Crystal record: Ti3Mo2Pd (P4/mmm)

This crystal was derived from Nb3Mo2Pd (P4/mmm) by replacing Nb by Ti.

How was it computed?
r2SCAN: meta-GGA DFT (our DFT code), gave the structure
PBEsol: plane-wave DFT (our DFT code), relaxed for itself

Computing times, on virtual CPUs of a shared AMD EPYC server
Method | k-points | One run
r2SCAN (our DFT code) | 11×11×4 | 42 s on 1 CPU
PBEsol (our DFT code) | 11×11×4 | 27 s on 1 CPU
r2SCAN-L (VASP) | 11×11×4 | not given
revTPSS (VASP) | 11×11×4 | not given
HSE06 (our DFT code) | 9×9×3 | 40 s on 2 CPUs
PBEsol+DMFT (w2dynamics) | 14×14×4 | not given
One run is the wall time to compute the 6-atom cell from scratch, at fixed geometry with those k-points, plus any analysis of its bands, orbitals and charges, which differs between methods. DMFT's k-points and times are for primitive cells, which can have fewer atoms, and one run covers its bands and all the iterations of its loop.

The plasma energy is the unscreened one, from the bands' slopes on the Fermi surface, which was sampled on a fine grid of its own, and not on the k-mesh. It is not the plasmon's energy, which is shifted by transitions between bands. Among metals that have been measured, Drude fits to optical data mostly come within 10% of such values for simple and noble metals. They are up to about 40% lower for transition metals and their compounds, and lower still for strongly correlated ones. The mean over directions is a root mean square. The resistivity is only the part that phonons cause in a perfect, ordered crystal, by the Boltzmann equation with harmonic phonons and no thermal expansion. In tests, half of 74 compounds measured 1.1 to 2 times r2SCAN's value, or 1.2 to 2.1 times PBEsol's, in part from their defects. A quarter measured more, carbides often several times as much, and a few about a third less than was computed. With a mean free path under about 3 nm a real metal's resistivity begins to saturate. That is left out, and may be why PBEsol puts titanium's and vanadium's about 25% high. Vanadium's is 60% high in r2SCAN, which makes its coupling too strong. The mean over directions is the inverse of the mean conductivity, and is near a polycrystal's value.

Where are the atoms?
data_Ti3Mo2Pd
_symmetry_space_group_name_H-M 'P4/mmm'
_symmetry_Int_Tables_number 123
_cell_length_a 3.169
_cell_length_b 3.169
_cell_length_c 9.369
_cell_angle_alpha 90
_cell_angle_beta 90
_cell_angle_gamma 90
loop_
_atom_site_label
_atom_site_fract_x
_atom_site_fract_y
_atom_site_fract_z
Ti1 0 0 0
Ti2 0 0 0.3268
Mo1 0.5 0.5 0.1689
Pd1 0.5 0.5 0.5

What is known of its stability?
At 0 K, r2SCAN finds no imaginary vibration in a supercell of 192 atoms.

What does the calculation predict?
Method | Formation energy (eV/atom) | Volume per atom (Å³) | Resistivity from phonons at 300 K (mean over directions), in μΩ cm | Drude plasma energy (mean over directions), in eV
r2SCAN | −0.295 | 15.68 | 39.8 | 4.68
PBEsol | −0.306 | 15.29 | 34.5 | 4.73

It has no band gap in r2SCAN, and the states at the Fermi level are mainly Ti d and Mo d. It has none in HSE06 either. Dynamical mean-field theory (PBEsol+DMFT in w2dynamics; U = 3.2 eV and J = 0.53 eV on Mo d; U = 5.1 eV and J = 0.7 eV on Pd d; U = 3.7 eV and J = 0.57 eV on Ti d) describes the paramagnet at 600 K. Such results depend on U and J. The paramagnet is a Fermi liquid. It has a mass enhancement of 1.2 and no large unscreened d moment.